Hexagonal Zr12Al5InN6 from first principles

Zr12Al5InN6 was modelled from Zr2InN (P63/mmc) by replacing 83.3% of the In by Al in an ordered pattern.

Method
We optimised the atoms and lattice with plane-wave r2SCAN in VASP, keeping the symmetry. We then ran the hybrid HSE06 (VASP) on the result. For comparison we relaxed it with the machine-learned potential PET-OMat-S.

Computing times, on virtual CPUs of a shared AMD EPYC server
Method | k-points | One run
r2SCAN (VASP) | 7×7×2 | 3 min on 16 CPUs
SCAN+rVV10 (VASP) | 7×7×2 | 7.7 min on 8 CPUs
HSE06 (VASP) | 6×6×2 | 60 min on 16 CPUs
PET-OMat-S | n/a | under 1 s on 1 CPU
One run is the wall time to compute the 24-atom cell from scratch, at fixed geometry with those k-points, plus any analysis of its bands, orbitals and charges, which differs between methods. HSE06 (VASP) takes its exact exchange from every second k-point along each axis.

HSE06 tends to make a metal's bands too wide and its moments too large, so a GGA is often nearer to measurement. The density of states is a broadened average over interpolated bands, and can be 20% or more from the value at the Fermi level itself. The k-mesh alone can make changes of about 3% in the density of states, so its trend here is hardly resolved.

Structure
data_Zr12Al5InN6
_symmetry_space_group_name_H-M 'P-62m'
_symmetry_Int_Tables_number 189
_cell_length_a 5.627
_cell_length_b 5.627
_cell_length_c 14.511
_cell_angle_alpha 90
_cell_angle_beta 90
_cell_angle_gamma 120
loop_
_atom_site_label
_atom_site_fract_x
_atom_site_fract_y
_atom_site_fract_z
N1 0 0.6669 0.248
Zr1 0 0.3361 0.3357
Zr2 0.3333 0.6667 0.1593
Zr3 0 0 0.1603
Al1 0 0.3311 0
Al2 0.3333 0.6667 0.5
In1 0 0 0.5

Properties
Property | r2SCAN | HSE06 | PET-OMat-S
Formation energy (eV/atom) | −1.232 | n/a | −1.124
Volume per atom (Å³) | 16.58 | n/a | 16.77
Bulk modulus (GPa) | n/a | n/a | 128
Density of states within 0.4 eV of E_F (states/eV per atom) | 0.37 | 0.29 | n/a

It has no band gap in r2SCAN, and the states at the Fermi level are mainly Zr d. It has none in HSE06 either.

Stability
At 0 K, PET-OMat-S finds no imaginary vibration at the zone centre. Its r2SCAN energy of mixing from Zr2InN and Zr2AlN in the P63/mmc structure is +3 meV/atom.